Relaxed structures: AgPbSn

In AgPbSn, every Ag atom was replaced by Mg or Cd. Each began in the structure of AgPbSn, and the atoms and the lattice relaxed within its symmetry.

AgPbSn (Fmmm), relaxed in r2SCAN (VASP):
{"group": "Fmmm", "cell": {"a": 5.779, "b": 9.941, "c": 10.446}, "sites": [["Ag", "8f", 0.25, 0.25, 0.25], ["Pb", "8h", 0, 0.1612, 0], ["Sn", "8i", 0, 0, 0.3419]]}

AgPbSn (Fmmm), relaxed in LDA (SIESTA):
{"group": "Fmmm", "cell": {"a": 5.68, "b": 9.801, "c": 10.224}, "sites": [["Ag", "8f", 0.25, 0.25, 0.25], ["Pb", "8h", 0, 0.1607, 0], ["Sn", "8i", 0, 0, 0.3416]]}

MgPbSn (Fmmm), relaxed in PBEsol (GPAW):
{"group": "Fmmm", "cell": {"a": 5.975, "b": 9.94, "c": 10.387}, "sites": [["Mg", "8f", 0.25, 0.25, 0.25], ["Pb", "8h", 0, 0.1606, 0], ["Sn", "8i", 0, 0, 0.3487]]}

MgPbSn (Fmmm), relaxed in LDA (SIESTA):
{"group": "Fmmm", "cell": {"a": 5.959, "b": 9.952, "c": 10.319}, "sites": [["Mg", "8f", 0.25, 0.25, 0.25], ["Pb", "8h", 0, 0.1599, 0], ["Sn", "8i", 0, 0, 0.3469]]}

CdPbSn (Fmmm), unstable to distortion according to a learned potential, relaxed in PBEsol (GPAW):
{"group": "Fmmm", "cell": {"a": 5.738, "b": 10.35, "c": 10.637}, "sites": [["Cd", "8f", 0.25, 0.25, 0.25], ["Pb", "8h", 0, 0.155, 0], ["Sn", "8i", 0, 0, 0.3499]]}

CdPbSn (Fmmm), unstable to distortion according to a learned potential, relaxed in LDA (SIESTA):
{"group": "Fmmm", "cell": {"a": 5.714, "b": 10.325, "c": 10.571}, "sites": [["Cd", "8f", 0.25, 0.25, 0.25], ["Pb", "8h", 0, 0.1554, 0], ["Sn", "8i", 0, 0, 0.3479]]}

MgPbSn (Fmmm), held on the lattice of AgPbSn, relaxed in r2SCAN (VASP):
{"group": "Fmmm", "cell": {"a": 5.779, "b": 9.941, "c": 10.446}, "sites": [["Mg", "8f", 0.25, 0.25, 0.25], ["Pb", "8h", 0, 0.1601, 0], ["Sn", "8i", 0, 0, 0.3486]]}

MgPbSn (Fmmm), held on the lattice of AgPbSn, relaxed in PBEsol (GPAW):
{"group": "Fmmm", "cell": {"a": 5.697, "b": 9.842, "c": 10.276}, "sites": [["Mg", "8f", 0.25, 0.25, 0.25], ["Pb", "8h", 0, 0.1587, 0], ["Sn", "8i", 0, 0, 0.3492]]}

MgPbSn (Fmmm), held on the lattice of AgPbSn, relaxed in LDA (SIESTA):
{"group": "Fmmm", "cell": {"a": 5.681, "b": 9.802, "c": 10.222}, "sites": [["Mg", "8f", 0.25, 0.25, 0.25], ["Pb", "8h", 0, 0.1589, 0], ["Sn", "8i", 0, 0, 0.3475]]}
